Relaxed structures: HfMnPd6

In HfMnPd6, every Hf atom was replaced by Sc, Ti or Zr. Each began in the structure of HfMnPd6, and the atoms and the lattice relaxed within its symmetry.

HfMnPd6 (P4/mmm), spin-polarized, relaxed in LDA (our DFT code):
{"group": "P4/mmm", "cell": {"a": 3.874, "c": 7.719}, "sites": [["Hf", "1a", 0, 0, 0], ["Mn", "1b", 0, 0, 0.5], ["Pd", "1c", 0.5, 0.5, 0], ["Pd", "1d", 0.5, 0.5, 0.5], ["Pd", "4i", 0, 0.5, 0.2545]]}

ScMnPd6 (P4/mmm), spin-polarized, relaxed in LDA (our DFT code):
{"group": "P4/mmm", "cell": {"a": 3.859, "c": 7.701}, "sites": [["Mn", "1b", 0, 0, 0.5], ["Pd", "1c", 0.5, 0.5, 0], ["Pd", "1d", 0.5, 0.5, 0.5], ["Pd", "4i", 0, 0.5, 0.2563], ["Sc", "1a", 0, 0, 0]]}

TiMnPd6 (P4/mmm), spin-polarized, relaxed in LDA (our DFT code):
{"group": "P4/mmm", "cell": {"a": 3.82, "c": 7.652}, "sites": [["Mn", "1b", 0, 0, 0.5], ["Pd", "1c", 0.5, 0.5, 0], ["Pd", "1d", 0.5, 0.5, 0.5], ["Pd", "4i", 0, 0.5, 0.2481], ["Ti", "1a", 0, 0, 0]]}

ZrMnPd6 (P4/mmm), spin-polarized, relaxed in PBEsol (VASP):
{"group": "P4/mmm", "cell": {"a": 3.921, "c": 7.808}, "sites": [["Mn", "1b", 0, 0, 0.5], ["Pd", "1c", 0.5, 0.5, 0], ["Pd", "1d", 0.5, 0.5, 0.5], ["Pd", "4i", 0, 0.5, 0.2547], ["Zr", "1a", 0, 0, 0]]}

ZrMnPd6 (P4/mmm), spin-polarized, relaxed in LDA (our DFT code):
{"group": "P4/mmm", "cell": {"a": 3.883, "c": 7.729}, "sites": [["Mn", "1b", 0, 0, 0.5], ["Pd", "1c", 0.5, 0.5, 0], ["Pd", "1d", 0.5, 0.5, 0.5], ["Pd", "4i", 0, 0.5, 0.2556], ["Zr", "1a", 0, 0, 0]]}

ZrMnPd6 (P4/mmm), spin-polarized, relaxed in r2SCAN (our DFT code):
{"group": "P4/mmm", "cell": {"a": 3.964, "c": 7.877}, "sites": [["Mn", "1b", 0, 0, 0.5], ["Pd", "1c", 0.5, 0.5, 0], ["Pd", "1d", 0.5, 0.5, 0.5], ["Pd", "4i", 0, 0.5, 0.2527], ["Zr", "1a", 0, 0, 0]]}
